CaZn2SiGe (Cmcm)

This crystal was modelled from CaZn2Si2 (I4/mmm) by replacing 50% of the Si by Ge in an ordered pattern.

Method
We optimised the atoms and lattice with plane-wave r2SCAN in our DFT code, keeping the symmetry. For comparison we relaxed it with the hybrid HSE06 (our DFT code) and PBEsol (our DFT code).

Computing times, on virtual CPUs of a shared AMD EPYC server
Method | k-points | One run
r2SCAN (our DFT code) | 7×7×6 | 1.7 min on 1 CPU
r2SCAN (GPAW) | 7×7×6 | not given
PBEsol (our DFT code) | 7×7×6 | 54 s on 1 CPU
r2SCAN-L (VASP) | 7×7×6 | not given
r2SCAN+SOC (our DFT code) | 7×7×6 | 99 s on 2 CPUs
HSE06 (our DFT code) | 7×7×6 | 1.9 min on 8 CPUs
One run is the wall time to compute the 10-atom cell from scratch, at fixed geometry with those k-points, plus any analysis of its bands, orbitals and charges, which differs between methods.

HSE06 tends to make a metal's bands too wide and its moments too large, so a GGA is often nearer to measurement. The density of states is a broadened average over interpolated bands, and can be 20% or more from the value at the Fermi level itself.

Properties
Formation energy (eV/atom): r2SCAN gives −0.350, HSE06 gives −0.307, PBEsol gives −0.336
Volume per atom (Å³): r2SCAN gives 18.51, HSE06 gives 18.94, PBEsol gives 18.16
Density of states within 0.4 eV of E_F (states/eV per atom): r2SCAN gives 0.21, HSE06 gives 0.18, PBEsol gives 0.26

It has no band gap in r2SCAN. It has none in HSE06 either.

Stability
At 0 K, r2SCAN finds it unstable, with imaginary vibration at the zone centre (down to 49i cm⁻¹).

Structure
The crystal is orthorhombic (Cmcm). Its primitive cell in JSON:
{"lattice_angstrom": [[-2.1185, -2.1185, -5.1712], [2.1185, 2.1185, -5.1712], [4.2231, -4.2231, 0.0]], "species": ["Ge", "Ge", "Si", "Si", "Ca", "Ca", "Zn", "Zn", "Zn", "Zn"], "fractional": [[0.616, 0.616, 0.0], [0.884, 0.884, 0.5], [0.1167, 0.1167, 0.5], [0.3833, 0.3833, 0.0], [0.9959, 0.9959, 0.0], [0.5041, 0.5041, 0.5], [0.01, 0.49, 0.25], [0.49, 0.01, 0.75], [0.49, 0.01, 0.25], [0.01, 0.49, 0.75]]}